Mn3Co9O16 (P-4m2)

The starting structure is that of Co9Cu3O16 (C222), with Cu replaced by Mn.

Method
VASP relaxed the atoms and the lattice in PBE+U, with PBE PAW potentials (O, Mn_pv, Co), a 520 eV cutoff, Gaussian smearing of 0.05 eV, U = 3.9 eV on Mn d, U = 3.32 eV on Co d and 4×4×3 k-points along the computed cell's own vectors. r2SCAN was run once at that geometry, with no U, from the same starting spins. The spins are collinear and spin–orbit coupling is left out, so no moment has an orbital part. An atom's moment is the part within a sphere round it, so the atoms' moments needn't add up to the cell's. In a test, such moments on V to Ni lay typically 0.2 to 0.4 μB from measured ordered moments. In a test, a search of spin orders like the one below ended with antiparallel spins for three in four known antiferromagnets, and with parallel ones for seven in eight ferromagnets.

Computing times, on virtual CPUs of a shared Intel Xeon server
Method | k-points | Work | Runs | Total CPU time
PBE+U (VASP) | 4×4×3 | 1 cell of 28 atoms, relaxed | 20 | 42 h
r2SCAN (VASP) | 4×4×3 | 1 cell of 28 atoms, fixed geometry | 1 | 51 min
A total includes any relaxation, mostly from another method's geometry, and further runs for band edges, spin states, other properties or references, whose cells and meshes can differ.

The PBE+U formation energy is against the pure elements, each relaxed by the same method but with no U on Mn or Co. It includes the fitted corrections of Wang et al. (2021) that the Materials Project uses: −0.687 eV for each O, −1.668 eV for each Mn and −1.638 eV for each Co. In a test on known compounds, such values lay typically 0.05 eV per atom from measured enthalpies, and over 0.18 in one case of ten. It doesn't show whether the crystal is stable against other compounds.

Structure
The crystal is tetragonal, P-4m2 (No. 115), with a = 5.820 Å, c = 8.233 Å. These and the sites are of the conventional cell, and the computed one has 28 atoms.

Element | Site | Position | Spin moment in PBE+U (μB) | Spin moment in r2SCAN (μB)
O | 4j | 0, 0.2832, 0.1435 | 0.01 | 0.00
O | 4k | 1/2, 0.2820, 0.1078 | −0.02 | −0.01
O | 4k | 0.2223, 1/2, 0.3628 | −0.03 | −0.04
O | 4j | 0.2163, 0, 0.3907 | −0.02 | −0.01
Mn | 2g | 1/2, 0, 0.2503 | 4.50 | 4.33
Mn | 1a | 0, 0, 0 | −4.51 | −4.35
Co | 4k | 0.2509, 1/2, 0.1266 | 0.02 | 0.03
Co | 4j | 0, 0.2506, 0.3768 | 0.04 | 0.05
Co | 1c | 1/2, 1/2, 1/2 | −2.65 | −2.57

Results
Property | Method and value
Net spin moment of the 28-atom cell | PBE+U gives 2.00 μB, r2SCAN gives 2.01 μB
Formation energy | PBE+U gives −1.523 eV/atom
Volume | PBE+U gives 9.96 Å³ per atom

In PBE+U the state given has antiparallel spins that don't cancel, and a gap at the computed k-points. Its spins started with sizes of 5 μB on Mn and 0.6 μB on some of the Co. The crystal was first relaxed from a start with parallel spins, and two other patterns of signs were then tried at that geometry. The lower lay 2 meV per atom of Co or Mn below the first state, so it was relaxed in its turn and is the one given. The first had parallel spins, with a net moment of 18.00 μB for this cell. So small a difference leaves the true order open. The relaxation kept the symmetry of the atoms and their starting spins. Any distortions of under 0.02 Å were then averaged out. The crystal started in the space group C222 and ended in P-4m2. That change may belong to this one state at 0 K, and need not be seen in a sample.